Computed properties of Pt4MgGa5 (Cm)

This crystal was modelled from Pt2In3 (P-3m1) by replacing In by Mg, then replacing 83.3% of the Mg by Ga in an ordered pattern.

Structure relaxed by r2SCAN in our DFT code. Relaxed separately: the hybrid HSE06 (our DFT code) and the machine-learned potential PET-OMat-S.

Computing times, on virtual CPUs of a shared AMD EPYC server
Method | k-points | One run
r2SCAN (our DFT code) | 7×7×7 | 3.7 min on 1 CPU
r2SCAN (VASP) | 7×7×7 | not given
r2SCAN+SOC (our DFT code) | 7×7×7 | 2.6 min on 4 CPUs
HSE12s+SOC (our DFT code) | 7×7×7 | 11 min on 16 CPUs
HSE06 (our DFT code) | 7×7×7 | 96 s on 12 CPUs
PET-OMat-S | n/a | under 1 s on 1 CPU
One run is the wall time to compute the 10-atom cell from scratch, at fixed geometry with those k-points, plus any analysis of its bands, orbitals and charges, which differs between methods.

HSE06 tends to make a metal's bands too wide and its moments too large, so a GGA is often nearer to measurement. The density of states is a broadened average over interpolated bands, and can be 20% or more from the value at the Fermi level itself.

The crystal is monoclinic (Cm). Its primitive cell in fractional coordinates:
a, b, c = 4.229, 6.812, 6.812 Å; α, β, γ = 64.96°, 108.08°, 108.08°
Ga 0.9958 0.9926 0.999
Ga 0.5066 0.5101 0.503
Ga 0.8195 0.1499 0.4892
Ga 0.3208 0.6573 0.9843
Ga 0.68 0.3445 0.0155
Mg 0.1781 0.8459 0.5102
Pt 0.5789 0.9202 0.2376
Pt 0.0845 0.4087 0.7603
Pt 0.9142 0.5779 0.2505
Pt 0.4215 0.0929 0.7502

At 0 K, PET-OMat-S finds no imaginary vibration in a supercell of 80 atoms. Its r2SCAN energy of mixing from Pt2Mg3 and Pt2Ga3 in the P-3m1 structure is −44 meV/atom.

Method | Formation energy (eV/atom) | Volume per atom (Å³) | Bulk modulus (GPa) | Density of states within 0.4 eV of E_F (states/eV per atom)
r2SCAN | −0.704 | 16.53 | n/a | 0.25
HSE06 | −0.799 | 16.58 | n/a | 0.22
PET-OMat-S | −0.641 | 17.15 | 122 | n/a

It has no band gap in r2SCAN, and the states at the Fermi level are mainly Ga p and Pt d. It has none in HSE12s+SOC or HSE06 either.